Relaxed structures: Mg5Ag2Zn

In Mg5Ag2Zn, one Zn atom in 4 was replaced by Cu, Ga or Cd. All runs used one cell of 32 atoms, in which the atoms and the lattice relaxed.

Mg5Ag2Zn (Pbam), relaxed in r2SCAN:
{"group": "Pbam", "cell": {"a": 5.865, "b": 11.186, "c": 4.595}, "sites": [["Ag", "4h", 0.1424, 0.871, 0.5], ["Mg", "2a", 0, 0, 0], ["Mg", "4g", 0.1291, 0.2652, 0], ["Mg", "4h", 0.1587, 0.6129, 0.5], ["Zn", "2c", 0, 0.5, 0]]}

Mg5Ag2Zn (Pbam), relaxed in PBEsol:
{"group": "Pbam", "cell": {"a": 5.845, "b": 11.152, "c": 4.565}, "sites": [["Ag", "4h", 0.1443, 0.8712, 0.5], ["Mg", "2a", 0, 0, 0], ["Mg", "4g", 0.1272, 0.2652, 0], ["Mg", "4h", 0.1601, 0.613, 0.5], ["Zn", "2c", 0, 0.5, 0]]}

Mg5Ag2Zn (Pbam), relaxed in HSE06:
{"group": "Pbam", "cell": {"a": 5.908, "b": 11.246, "c": 4.649}, "sites": [["Ag", "4h", 0.1417, 0.8728, 0.5], ["Mg", "2a", 0, 0, 0], ["Mg", "4g", 0.1324, 0.2645, 0], ["Mg", "4h", 0.1571, 0.6142, 0.5], ["Zn", "2c", 0, 0.5, 0]]}

Cu substituting for Zn in Mg5Ag2Zn (Pbam), 1 in 4, relaxed in r2SCAN:
{"group": "C2/m", "cell": {"a": 11.711, "b": 9.163, "c": 11.159, "beta": 90.12}, "sites": [["Ag", "8j", 0.0719, 0.2505, 0.8705], ["Ag", "8j", 0.1788, 0.251, 0.3712], ["Cu", "2c", 0, 0, 0.5], ["Mg", "2a", 0, 0, 0], ["Mg", "2b", 0, 0.5, 0], ["Mg", "4i", 0.0636, 0, 0.2702], ["Mg", "4i", 0.0643, 0.5, 0.2655], ["Mg", "4i", 0.1854, 0.5, 0.7628], ["Mg", "4i", 0.1856, 0, 0.7653], ["Mg", "4i", 0.2445, 0, 0.5001], ["Mg", "8j", 0.0783, 0.2463, 0.6107], ["Mg", "8j", 0.1701, 0.2491, 0.1134], ["Zn", "2d", 0, 0.5, 0.5], ["Zn", "4i", 0.2489, 0.5, 0.9996]]}

Cu substituting for Zn in Mg5Ag2Zn (Pbam), 1 in 4, relaxed in PBEsol:
{"group": "C2/m", "cell": {"a": 11.67, "b": 9.108, "c": 11.12, "beta": 90.19}, "sites": [["Ag", "8j", 0.0726, 0.2506, 0.8706], ["Ag", "8j", 0.1783, 0.2511, 0.3714], ["Cu", "2c", 0, 0, 0.5], ["Mg", "2a", 0, 0, 0], ["Mg", "2b", 0, 0.5, 0], ["Mg", "4i", 0.063, 0, 0.2704], ["Mg", "4i", 0.0637, 0.5, 0.2656], ["Mg", "4i", 0.186, 0.5, 0.7625], ["Mg", "4i", 0.1863, 0, 0.7656], ["Mg", "4i", 0.2443, 0, 0.5002], ["Mg", "8j", 0.0786, 0.2461, 0.6108], ["Mg", "8j", 0.1698, 0.249, 0.1136], ["Zn", "2d", 0, 0.5, 0.5], ["Zn", "4i", 0.2485, 0.5, 0.9994]]}

Cu substituting for Zn in Mg5Ag2Zn (Pbam), 1 in 4, relaxed in HSE06:
{"group": "C2/m", "cell": {"a": 11.805, "b": 9.257, "c": 11.225, "beta": 90.1}, "sites": [["Ag", "8j", 0.0719, 0.2505, 0.8722], ["Ag", "8j", 0.1792, 0.2513, 0.3728], ["Cu", "2c", 0, 0, 0.5], ["Mg", "2a", 0, 0, 0], ["Mg", "2b", 0, 0.5, 0], ["Mg", "4i", 0.0648, 0, 0.2697], ["Mg", "4i", 0.0654, 0.5, 0.2647], ["Mg", "4i", 0.1842, 0.5, 0.7619], ["Mg", "4i", 0.1846, 0, 0.7648], ["Mg", "4i", 0.2442, 0, 0.5001], ["Mg", "8j", 0.0776, 0.2461, 0.6118], ["Mg", "8j", 0.1706, 0.2492, 0.1147], ["Zn", "2d", 0, 0.5, 0.5], ["Zn", "4i", 0.249, 0.5, 0.9994]]}

Ga substituting for Zn in Mg5Ag2Zn (Pbam), 1 in 4, relaxed in r2SCAN:
{"group": "C2/m", "cell": {"a": 11.741, "b": 9.221, "c": 11.179, "beta": 91.14}, "sites": [["Ag", "8j", 0.0692, 0.2493, 0.8707], ["Ag", "8j", 0.1792, 0.2509, 0.3709], ["Ga", "2c", 0, 0, 0.5], ["Mg", "2a", 0, 0, 0], ["Mg", "2b", 0, 0.5, 0], ["Mg", "4i", 0.0654, 0.5, 0.2659], ["Mg", "4i", 0.0663, 0, 0.2645], ["Mg", "4i", 0.1844, 0.5, 0.7658], ["Mg", "4i", 0.1847, 0, 0.7646], ["Mg", "4i", 0.2478, 0.5, 0.501], ["Mg", "8j", 0.0797, 0.2517, 0.6134], ["Mg", "8j", 0.1721, 0.25, 0.1127], ["Zn", "2d", 0, 0.5, 0.5], ["Zn", "4i", 0.2498, 0, 0.9995]]}

Ga substituting for Zn in Mg5Ag2Zn (Pbam), 1 in 4, relaxed in PBEsol:
{"group": "C2/m", "cell": {"a": 11.7, "b": 9.161, "c": 11.149, "beta": 91.07}, "sites": [["Ag", "8j", 0.0702, 0.2493, 0.8712], ["Ag", "8j", 0.1782, 0.2505, 0.3714], ["Ga", "2c", 0, 0, 0.5], ["Mg", "2a", 0, 0, 0], ["Mg", "2b", 0, 0.5, 0], ["Mg", "4i", 0.0647, 0.5, 0.2659], ["Mg", "4i", 0.0655, 0, 0.264], ["Mg", "4i", 0.1852, 0.5, 0.7662], ["Mg", "4i", 0.1854, 0, 0.7644], ["Mg", "4i", 0.2476, 0.5, 0.5009], ["Mg", "8j", 0.0804, 0.252, 0.6139], ["Mg", "8j", 0.1715, 0.2502, 0.1129], ["Zn", "2d", 0, 0.5, 0.5], ["Zn", "4i", 0.2494, 0, 0.9994]]}

Ga substituting for Zn in Mg5Ag2Zn (Pbam), 1 in 4, relaxed in HSE06:
{"group": "C2/m", "cell": {"a": 11.832, "b": 9.316, "c": 11.245, "beta": 91.3}, "sites": [["Ag", "8j", 0.0686, 0.2492, 0.872], ["Ag", "8j", 0.179, 0.251, 0.3725], ["Ga", "2c", 0, 0, 0.5], ["Mg", "2a", 0, 0, 0], ["Mg", "2b", 0, 0.5, 0], ["Mg", "4i", 0.0667, 0.5, 0.2653], ["Mg", "4i", 0.0674, 0, 0.2643], ["Mg", "4i", 0.1831, 0.5, 0.7649], ["Mg", "4i", 0.1833, 0, 0.7636], ["Mg", "4i", 0.2484, 0.5, 0.5011], ["Mg", "8j", 0.0791, 0.2514, 0.6142], ["Mg", "8j", 0.1729, 0.2498, 0.114], ["Zn", "2d", 0, 0.5, 0.5], ["Zn", "4i", 0.2499, 0, 0.9994]]}

Cd substituting for Zn in Mg5Ag2Zn (Pbam), 1 in 4, relaxed in r2SCAN:
{"group": "C2/m", "cell": {"a": 11.766, "b": 9.234, "c": 11.226, "beta": 90.57}, "sites": [["Ag", "8j", 0.0704, 0.2495, 0.1272], ["Ag", "8j", 0.1772, 0.2479, 0.6286], ["Cd", "2c", 0, 0, 0.5], ["Mg", "2a", 0, 0, 0], ["Mg", "2b", 0, 0.5, 0], ["Mg", "4i", 0.0654, 0.5, 0.7353], ["Mg", "4i", 0.0658, 0, 0.7426], ["Mg", "4i", 0.1845, 0, 0.2352], ["Mg", "4i", 0.1848, 0.5, 0.2312], ["Mg", "4i", 0.2438, 0.5, 0.5002], ["Mg", "8j", 0.0811, 0.2558, 0.3834], ["Mg", "8j", 0.1716, 0.2515, 0.8872], ["Zn", "2d", 0, 0.5, 0.5], ["Zn", "4i", 0.2476, 0, 0.001]]}

Cd substituting for Zn in Mg5Ag2Zn (Pbam), 1 in 4, relaxed in PBEsol:
{"group": "C2/m", "cell": {"a": 11.724, "b": 9.167, "c": 11.194, "beta": 90.58}, "sites": [["Ag", "8j", 0.0713, 0.2496, 0.1271], ["Ag", "8j", 0.176, 0.2478, 0.6286], ["Cd", "2c", 0, 0, 0.5], ["Mg", "2a", 0, 0, 0], ["Mg", "2b", 0, 0.5, 0], ["Mg", "4i", 0.0643, 0.5, 0.7353], ["Mg", "4i", 0.0644, 0, 0.7424], ["Mg", "4i", 0.1857, 0, 0.2351], ["Mg", "4i", 0.186, 0.5, 0.2313], ["Mg", "4i", 0.2443, 0.5, 0.5004], ["Mg", "8j", 0.0821, 0.2555, 0.3834], ["Mg", "8j", 0.1708, 0.2514, 0.8871], ["Zn", "2d", 0, 0.5, 0.5], ["Zn", "4i", 0.2479, 0, 0.0009]]}

Cd substituting for Zn in Mg5Ag2Zn (Pbam), 1 in 4, relaxed in HSE06:
{"group": "C2/m", "cell": {"a": 11.851, "b": 9.333, "c": 11.289, "beta": 90.51}, "sites": [["Ag", "8j", 0.0701, 0.2497, 0.1258], ["Ag", "8j", 0.1774, 0.2479, 0.6269], ["Cd", "2c", 0, 0, 0.5], ["Mg", "2a", 0, 0, 0], ["Mg", "2b", 0, 0.5, 0], ["Mg", "4i", 0.0668, 0.5, 0.7359], ["Mg", "4i", 0.067, 0, 0.7428], ["Mg", "4i", 0.1832, 0, 0.2357], ["Mg", "4i", 0.1835, 0.5, 0.2323], ["Mg", "4i", 0.2441, 0.5, 0.5003], ["Mg", "8j", 0.0804, 0.2554, 0.3824], ["Mg", "8j", 0.1722, 0.2512, 0.8859], ["Zn", "2d", 0, 0.5, 0.5], ["Zn", "4i", 0.2484, 0, 0.0009]]}
